Computed properties of Rh3Ge2 (P-3m1)

The starting structure is a calculated one from the Open Quantum Materials Database.

PBEsol: plane-wave DFT (our DFT code), gave the structure
HSE06: hybrid DFT (our DFT code), relaxed for itself

Computing times, on virtual CPUs of a shared Intel Xeon server
Method | k-points | One run
PBEsol (our DFT code) | 11×11×8 | 54 s on 1 CPU
r2SCAN (our DFT code) | 11×11×8 | 80 s on 1 CPU
HSE06 (our DFT code) | 9×9×7 | 55 s on 6 CPUs
RPA@r2SCAN (VASP) | n/a | not given
PBEsol+DMFT (w2dynamics) | 14×14×10 | not given
One run is the wall time to compute the 5-atom cell from scratch, at fixed geometry with those k-points, plus any analysis of its bands, orbitals and charges, which differs between methods. The RPA's time for a cell covers about twenty starts of its program, on the primitive cell and several k-meshes, which count as one run. DMFT's k-points and times are for primitive cells, which can have fewer atoms, and one run covers its bands and all the iterations of its loop.

The plasma energy is the unscreened one, from the bands' slopes on the Fermi surface, which was sampled on a fine grid of its own, and not on the k-mesh. It is not the plasmon's energy, which is shifted by transitions between bands. Among metals that have been measured, Drude fits to optical data mostly come within 10% of such values for simple and noble metals. They are up to about 40% lower for transition metals and their compounds, and lower still for strongly correlated ones. The mean over directions is a root mean square. The resistivity is only the part that phonons cause in a perfect, ordered crystal, by the Boltzmann equation with harmonic phonons and no thermal expansion. In tests, half of 74 compounds measured 1.1 to 2 times r2SCAN's value, or 1.2 to 2.1 times PBEsol's, in part from their defects. A quarter measured more, carbides often several times as much, and a few about a third less than was computed. The mean over directions is the inverse of the mean conductivity, and is near a polycrystal's value. HSE06 tends to make a metal's bands too wide and its moments too large, so a GGA is often nearer to measurement.

The crystal is trigonal (P-3m1). Its primitive cell in JSON:
{"lattice_angstrom": [[4.0626, 0.0, 0.0], [-2.0313, 3.5183, 0.0], [0.0, 0.0, 5.1732]], "species": ["Ge", "Ge", "Rh", "Rh", "Rh"], "fractional": [[0.3333, 0.6667, 0.7967], [0.6667, 0.3333, 0.2033], [0.0, 0.0, 0.0], [0.3333, 0.6667, 0.3235], [0.6667, 0.3333, 0.6765]]}

Property | Method and value
Formation energy (eV/atom) | PBEsol gives −0.513, HSE06 gives −0.727
Volume per atom (Å³) | PBEsol gives 14.79, HSE06 gives 14.77
Resistivity from phonons at 300 K (mean over directions), in μΩ cm | PBEsol gives 6.4
Drude plasma energy (mean over directions), in eV | PBEsol gives 5.14

It has no band gap in PBEsol, and the states at the Fermi level are mainly Rh d. It has none in HSE06 either. Dynamical mean-field theory (PBEsol+DMFT in w2dynamics; U = 4.5 eV and J = 0.67 eV on Rh d) describes the paramagnet at 600 K. Such results depend on U and J. The paramagnet is a Fermi liquid. It has a mass enhancement of 1.1 and no large unscreened d moment.

At 0 K, PBEsol finds no imaginary vibration in a supercell of 160 atoms. The RPA's numerical error is about 5 meV per atom in a crystal with a clear gap and 15 in one without, or at times three times that, so it doesn't resolve smaller differences. In RPA@r2SCAN (VASP), at the PBEsol geometry and so with some strain energy, this crystal's formation energy from the elements is −0.453 eV/atom.